Tetragonal Cr4Zn from first principles

Cr4Zn was built from Cr4Al (I4/m) by replacing Al by In, then replacing In by Zn.

How was it computed?
We optimised the atoms and lattice with plane-wave r2SCAN in our DFT code, keeping the symmetry. For comparison we relaxed it with the hybrid HSE06 (our DFT code) and PBEsol (our DFT code).

Computing times, on virtual CPUs of a shared AMD EPYC server
Method | k-points | One run
r2SCAN (our DFT code) | 13×13×13 | 70 s on 1 CPU
r2SCAN (VASP) | 13×13×13 | not given
PBEsol (our DFT code) | 13×13×13 | 42 s on 1 CPU
r2SCAN+rVV10 (VASP) | 13×13×13 | not given
HSE06 (our DFT code) | 11×11×11 | 41 s on 8 CPUs
RPA@r2SCAN (VASP) | n/a | not given
One run is the wall time to compute the 5-atom cell from scratch, at fixed geometry with those k-points, plus any analysis of its bands, orbitals and charges, which differs between methods. The RPA's time for a cell covers about twenty starts of its program, on the primitive cell and several k-meshes, which count as one run.

The properties listed below are for a state with no moment on Cr. HSE06 tends to make a metal's bands too wide and its moments too large, so a GGA is often nearer to measurement. The density of states is a broadened average over interpolated bands, and can be 20% or more from the value at the Fermi level itself.

Where are the atoms?
The crystal is tetragonal, I4/m (No. 87), with a = 6.401 Å, c = 2.867 Å. Its sites are Zn 2a (0, 0, 0); Cr 8h (0.385, 0.186, 0).

What is known of its stability?
At 0 K, r2SCAN finds no imaginary vibration at the zone centre, though HSE06 finds it unstable against strain. In r2SCAN it is unstable against its elements. The RPA's numerical error is about 5 meV per atom in a crystal with a clear gap and 15 in one without, or at times three times that, so it doesn't resolve smaller differences. Its formation energies count from magnetic elements whose own energies can be 0.1 to 0.2 eV per atom off. In RPA@r2SCAN (VASP), at the r2SCAN geometry, this crystal's formation energy from the elements is 0.137 eV/atom.

What does the calculation predict?
Property | Method and value
Formation energy (eV/atom) | r2SCAN gives 0.368, HSE06 gives 1.023, PBEsol gives 0.156
Volume per atom (Å³) | r2SCAN gives 11.75, HSE06 gives 11.65, PBEsol gives 11.57
Bulk modulus (GPa) | PBEsol gives 236
Density of states at E_F (states/eV per atom) | r2SCAN gives 0.76, HSE06 gives 0.45, PBEsol gives 0.85
Shear modulus (GPa) | PBEsol gives 83
Debye temperature from elasticity (K) | PBEsol gives 482

It has no band gap in r2SCAN, and the states at the Fermi level are mainly Cr d. It has none in HSE06 either. The machine-learned potential MACE-MPA-0 disagrees on the bulk modulus, giving 136 GPa.